Relaxed structures: CdTiO3

In CdTiO3, every Ti atom was replaced by Ge or Sn. Each began in the structure of CdTiO3, and the atoms and the lattice relaxed within its symmetry.

CdTiO3 (R-3), relaxed in AM05 (SIESTA):
{"group": "R-3", "cell": {"a": 5.258, "c": 14.852}, "sites": [["Cd", "6c", 0, 0, 0.3648], ["O", "18f", 0.0126, 0.3922, 0.4259], ["Ti", "6c", 0, 0, 0.1491]]}

CdGeO3 (R-3), relaxed in PBEsol (VASP):
{"group": "R-3", "cell": {"a": 5.132, "c": 15.005}, "sites": [["Cd", "6c", 0, 0, 0.367], ["Ge", "6c", 0, 0, 0.1593], ["O", "18f", 0.0111, 0.6171, 0.4284]]}

CdSnO3 (R-3), relaxed in AM05 (SIESTA):
{"group": "R-3", "cell": {"a": 5.539, "c": 15.007}, "sites": [["Cd", "6c", 0, 0, 0.3671], ["O", "18f", 0.0239, 0.3867, 0.4219], ["Sn", "6c", 0, 0, 0.1524]]}

CdGeO3 (R-3), held on the lattice of CdTiO3, relaxed in PBEsol (VASP):
{"group": "R-3", "cell": {"a": 5.242, "c": 14.848}, "sites": [["Cd", "6c", 0, 0, 0.3693], ["Ge", "6c", 0, 0, 0.1589], ["O", "18f", 0.0117, 0.6172, 0.4282]]}

CdGeO3 (R-3), held on the lattice of CdTiO3, relaxed in AM05 (SIESTA):
{"group": "R-3", "cell": {"a": 5.259, "c": 14.852}, "sites": [["Cd", "6c", 0, 0, 0.3708], ["Ge", "6c", 0, 0, 0.1586], ["O", "18f", 0.0132, 0.6167, 0.4268]]}
